Relaxed structures: In2Ga2As3Sb

Hydrostatic pressure was applied to In2Ga2As3Sb. The atoms and the lattice relaxed at each pressure.

In2Ga2As3Sb (P3m1), relaxed in GAM (VASP):
{"group": "P3m1", "cell": {"a": 4.362, "c": 14.436}, "sites": [["As", "1a", 0, 0, 0.9374], ["As", "1c", "2/3", "1/3", 0.1676], ["As", "1c", "2/3", "1/3", 0.7062], ["Ga", "1a", 0, 0, 0.7606], ["Ga", "1c", "2/3", "1/3", 0.991], ["In", "1a", 0, 0, 0.2325], ["In", "1c", "2/3", "1/3", 0.5187], ["Sb", "1a", 0, 0, 0.434]]}

In2Ga2As3Sb (P3m1), relaxed in r2SCAN+D3(BJ)-ATM (our DFT code):
{"group": "P3m1", "cell": {"a": 4.209, "c": 14.0}, "sites": [["As", "1a", 0, 0, 0.9374], ["As", "1c", "2/3", "1/3", 0.1656], ["As", "1c", "2/3", "1/3", 0.7081], ["Ga", "1a", 0, 0, 0.761], ["Ga", "1c", "2/3", "1/3", 0.9897], ["In", "1a", 0, 0, 0.2324], ["In", "1c", "2/3", "1/3", 0.521], ["Sb", "1a", 0, 0, 0.4328]]}

In2Ga2As3Sb (P3m1), relaxed in optB88-vdW (CP2K):
{"group": "P3m1", "cell": {"a": 4.307, "c": 14.32}, "sites": [["As", "1a", 0, 0, 0.9375], ["As", "1c", "2/3", "1/3", 0.1663], ["As", "1c", "2/3", "1/3", 0.7077], ["Ga", "1a", 0, 0, 0.7605], ["Ga", "1c", "2/3", "1/3", 0.9899], ["In", "1a", 0, 0, 0.2325], ["In", "1c", "2/3", "1/3", 0.5205], ["Sb", "1a", 0, 0, 0.4332]]}

In2Ga2As3Sb (P3m1), at 0.5 GPa, relaxed in r2SCAN (our DFT code):
{"group": "P3m1", "cell": {"a": 4.215, "c": 14.02}, "sites": [["As", "1a", 0, 0, 0.9374], ["As", "1c", "2/3", "1/3", 0.1656], ["As", "1c", "2/3", "1/3", 0.7081], ["Ga", "1a", 0, 0, 0.761], ["Ga", "1c", "2/3", "1/3", 0.9898], ["In", "1a", 0, 0, 0.2323], ["In", "1c", "2/3", "1/3", 0.521], ["Sb", "1a", 0, 0, 0.4329]]}

In2Ga2As3Sb (P3m1), at 0.5 GPa, relaxed in PBEsol (our DFT code):
{"group": "P3m1", "cell": {"a": 4.2, "c": 13.964}, "sites": [["As", "1a", 0, 0, 0.9376], ["As", "1c", "2/3", "1/3", 0.1657], ["As", "1c", "2/3", "1/3", 0.7084], ["Ga", "1a", 0, 0, 0.7606], ["Ga", "1c", "2/3", "1/3", 0.9893], ["In", "1a", 0, 0, 0.2324], ["In", "1c", "2/3", "1/3", 0.5213], ["Sb", "1a", 0, 0, 0.4327]]}

In2Ga2As3Sb (P3m1), at 0.5 GPa, relaxed in GAM (VASP):
{"group": "P3m1", "cell": {"a": 4.343, "c": 14.384}, "sites": [["As", "1a", 0, 0, 0.9374], ["As", "1c", "2/3", "1/3", 0.1675], ["As", "1c", "2/3", "1/3", 0.7063], ["Ga", "1a", 0, 0, 0.7605], ["Ga", "1c", "2/3", "1/3", 0.9909], ["In", "1a", 0, 0, 0.2326], ["In", "1c", "2/3", "1/3", 0.5188], ["Sb", "1a", 0, 0, 0.4339]]}

In2Ga2As3Sb (P3m1), at 0.5 GPa, relaxed in r2SCAN+D3(BJ)-ATM (our DFT code):
{"group": "P3m1", "cell": {"a": 4.197, "c": 13.967}, "sites": [["As", "1a", 0, 0, 0.9374], ["As", "1c", "2/3", "1/3", 0.1654], ["As", "1c", "2/3", "1/3", 0.7083], ["Ga", "1a", 0, 0, 0.761], ["Ga", "1c", "2/3", "1/3", 0.9896], ["In", "1a", 0, 0, 0.2324], ["In", "1c", "2/3", "1/3", 0.5212], ["Sb", "1a", 0, 0, 0.4327]]}

In2Ga2As3Sb (P3m1), at 0.5 GPa, relaxed in optB88-vdW (CP2K):
{"group": "P3m1", "cell": {"a": 4.291, "c": 14.277}, "sites": [["As", "1a", 0, 0, 0.9375], ["As", "1c", "2/3", "1/3", 0.1661], ["As", "1c", "2/3", "1/3", 0.7078], ["Ga", "1a", 0, 0, 0.7605], ["Ga", "1c", "2/3", "1/3", 0.9899], ["In", "1a", 0, 0, 0.2325], ["In", "1c", "2/3", "1/3", 0.5207], ["Sb", "1a", 0, 0, 0.433]]}

In2Ga2As3Sb (P3m1), at 1 GPa, relaxed in r2SCAN (our DFT code):
{"group": "P3m1", "cell": {"a": 4.202, "c": 13.987}, "sites": [["As", "1a", 0, 0, 0.9374], ["As", "1c", "2/3", "1/3", 0.1655], ["As", "1c", "2/3", "1/3", 0.7082], ["Ga", "1a", 0, 0, 0.761], ["Ga", "1c", "2/3", "1/3", 0.9897], ["In", "1a", 0, 0, 0.2324], ["In", "1c", "2/3", "1/3", 0.5212], ["Sb", "1a", 0, 0, 0.4327]]}

In2Ga2As3Sb (P3m1), at 1 GPa, relaxed in PBEsol (our DFT code):
{"group": "P3m1", "cell": {"a": 4.187, "c": 13.93}, "sites": [["As", "1a", 0, 0, 0.9376], ["As", "1c", "2/3", "1/3", 0.1656], ["As", "1c", "2/3", "1/3", 0.7086], ["Ga", "1a", 0, 0, 0.7606], ["Ga", "1c", "2/3", "1/3", 0.9892], ["In", "1a", 0, 0, 0.2324], ["In", "1c", "2/3", "1/3", 0.5215], ["Sb", "1a", 0, 0, 0.4326]]}

In2Ga2As3Sb (P3m1), at 1 GPa, relaxed in GAM (VASP):
{"group": "P3m1", "cell": {"a": 4.326, "c": 14.332}, "sites": [["As", "1a", 0, 0, 0.9374], ["As", "1c", "2/3", "1/3", 0.1674], ["As", "1c", "2/3", "1/3", 0.7064], ["Ga", "1a", 0, 0, 0.7605], ["Ga", "1c", "2/3", "1/3", 0.9909], ["In", "1a", 0, 0, 0.2327], ["In", "1c", "2/3", "1/3", 0.5189], ["Sb", "1a", 0, 0, 0.4338]]}

In2Ga2As3Sb (P3m1), at 1 GPa, relaxed in r2SCAN+D3(BJ)-ATM (our DFT code):
{"group": "P3m1", "cell": {"a": 4.184, "c": 13.938}, "sites": [["As", "1a", 0, 0, 0.9374], ["As", "1c", "2/3", "1/3", 0.1653], ["As", "1c", "2/3", "1/3", 0.7084], ["Ga", "1a", 0, 0, 0.761], ["Ga", "1c", "2/3", "1/3", 0.9895], ["In", "1a", 0, 0, 0.2324], ["In", "1c", "2/3", "1/3", 0.5214], ["Sb", "1a", 0, 0, 0.4325]]}

In2Ga2As3Sb (P3m1), at 1 GPa, relaxed in optB88-vdW (CP2K):
{"group": "P3m1", "cell": {"a": 4.276, "c": 14.238}, "sites": [["As", "1a", 0, 0, 0.9375], ["As", "1c", "2/3", "1/3", 0.166], ["As", "1c", "2/3", "1/3", 0.7079], ["Ga", "1a", 0, 0, 0.7605], ["Ga", "1c", "2/3", "1/3", 0.9899], ["In", "1a", 0, 0, 0.2325], ["In", "1c", "2/3", "1/3", 0.5209], ["Sb", "1a", 0, 0, 0.4328]]}

In2Ga2As3Sb (P3m1), at 1.5 GPa, relaxed in r2SCAN (our DFT code):
{"group": "P3m1", "cell": {"a": 4.19, "c": 13.955}, "sites": [["As", "1a", 0, 0, 0.9374], ["As", "1c", "2/3", "1/3", 0.1654], ["As", "1c", "2/3", "1/3", 0.7083], ["Ga", "1a", 0, 0, 0.761], ["Ga", "1c", "2/3", "1/3", 0.9896], ["In", "1a", 0, 0, 0.2324], ["In", "1c", "2/3", "1/3", 0.5213], ["Sb", "1a", 0, 0, 0.4326]]}

In2Ga2As3Sb (P3m1), at 1.5 GPa, relaxed in PBEsol (our DFT code):
{"group": "P3m1", "cell": {"a": 4.175, "c": 13.897}, "sites": [["As", "1a", 0, 0, 0.9376], ["As", "1c", "2/3", "1/3", 0.1655], ["As", "1c", "2/3", "1/3", 0.7086], ["Ga", "1a", 0, 0, 0.7606], ["Ga", "1c", "2/3", "1/3", 0.9892], ["In", "1a", 0, 0, 0.2325], ["In", "1c", "2/3", "1/3", 0.5216], ["Sb", "1a", 0, 0, 0.4325]]}

In2Ga2As3Sb (P3m1), at 1.5 GPa, relaxed in GAM (VASP):
{"group": "P3m1", "cell": {"a": 4.31, "c": 14.285}, "sites": [["As", "1a", 0, 0, 0.9374], ["As", "1c", "2/3", "1/3", 0.1673], ["As", "1c", "2/3", "1/3", 0.7065], ["Ga", "1a", 0, 0, 0.7605], ["Ga", "1c", "2/3", "1/3", 0.9908], ["In", "1a", 0, 0, 0.2327], ["In", "1c", "2/3", "1/3", 0.5191], ["Sb", "1a", 0, 0, 0.4337]]}

In2Ga2As3Sb (P3m1), at 1.5 GPa, relaxed in r2SCAN+D3(BJ)-ATM (our DFT code):
{"group": "P3m1", "cell": {"a": 4.172, "c": 13.907}, "sites": [["As", "1a", 0, 0, 0.9374], ["As", "1c", "2/3", "1/3", 0.1652], ["As", "1c", "2/3", "1/3", 0.7085], ["Ga", "1a", 0, 0, 0.761], ["Ga", "1c", "2/3", "1/3", 0.9895], ["In", "1a", 0, 0, 0.2325], ["In", "1c", "2/3", "1/3", 0.5216], ["Sb", "1a", 0, 0, 0.4324]]}

In2Ga2As3Sb (P3m1), at 1.5 GPa, relaxed in optB88-vdW (CP2K):
{"group": "P3m1", "cell": {"a": 4.261, "c": 14.201}, "sites": [["As", "1a", 0, 0, 0.9375], ["As", "1c", "2/3", "1/3", 0.1658], ["As", "1c", "2/3", "1/3", 0.708], ["Ga", "1a", 0, 0, 0.7605], ["Ga", "1c", "2/3", "1/3", 0.9898], ["In", "1a", 0, 0, 0.2326], ["In", "1c", "2/3", "1/3", 0.5211], ["Sb", "1a", 0, 0, 0.4327]]}

In2Ga2As3Sb (P3m1), at 2 GPa, relaxed in r2SCAN (our DFT code):
{"group": "P3m1", "cell": {"a": 4.178, "c": 13.925}, "sites": [["As", "1a", 0, 0, 0.9374], ["As", "1c", "2/3", "1/3", 0.1652], ["As", "1c", "2/3", "1/3", 0.7084], ["Ga", "1a", 0, 0, 0.761], ["Ga", "1c", "2/3", "1/3", 0.9895], ["In", "1a", 0, 0, 0.2325], ["In", "1c", "2/3", "1/3", 0.5215], ["Sb", "1a", 0, 0, 0.4325]]}

In2Ga2As3Sb (P3m1), at 2 GPa, relaxed in PBEsol (our DFT code):
{"group": "P3m1", "cell": {"a": 4.163, "c": 13.866}, "sites": [["As", "1a", 0, 0, 0.9376], ["As", "1c", "2/3", "1/3", 0.1654], ["As", "1c", "2/3", "1/3", 0.7087], ["Ga", "1a", 0, 0, 0.7606], ["Ga", "1c", "2/3", "1/3", 0.9891], ["In", "1a", 0, 0, 0.2325], ["In", "1c", "2/3", "1/3", 0.5218], ["Sb", "1a", 0, 0, 0.4324]]}

In2Ga2As3Sb (P3m1), at 2 GPa, relaxed in GAM (VASP):
{"group": "P3m1", "cell": {"a": 4.294, "c": 14.241}, "sites": [["As", "1a", 0, 0, 0.9374], ["As", "1c", "2/3", "1/3", 0.1672], ["As", "1c", "2/3", "1/3", 0.7066], ["Ga", "1a", 0, 0, 0.7605], ["Ga", "1c", "2/3", "1/3", 0.9907], ["In", "1a", 0, 0, 0.2328], ["In", "1c", "2/3", "1/3", 0.5192], ["Sb", "1a", 0, 0, 0.4336]]}

In2Ga2As3Sb (P3m1), at 2 GPa, relaxed in r2SCAN+D3(BJ)-ATM (our DFT code):
{"group": "P3m1", "cell": {"a": 4.161, "c": 13.878}, "sites": [["As", "1a", 0, 0, 0.9374], ["As", "1c", "2/3", "1/3", 0.1651], ["As", "1c", "2/3", "1/3", 0.7086], ["Ga", "1a", 0, 0, 0.761], ["Ga", "1c", "2/3", "1/3", 0.9894], ["In", "1a", 0, 0, 0.2325], ["In", "1c", "2/3", "1/3", 0.5217], ["Sb", "1a", 0, 0, 0.4323]]}

In2Ga2As3Sb (P3m1), at 2 GPa, relaxed in optB88-vdW (CP2K):
{"group": "P3m1", "cell": {"a": 4.247, "c": 14.164}, "sites": [["As", "1a", 0, 0, 0.9375], ["As", "1c", "2/3", "1/3", 0.1657], ["As", "1c", "2/3", "1/3", 0.7081], ["Ga", "1a", 0, 0, 0.7606], ["Ga", "1c", "2/3", "1/3", 0.9898], ["In", "1a", 0, 0, 0.2326], ["In", "1c", "2/3", "1/3", 0.5212], ["Sb", "1a", 0, 0, 0.4325]]}
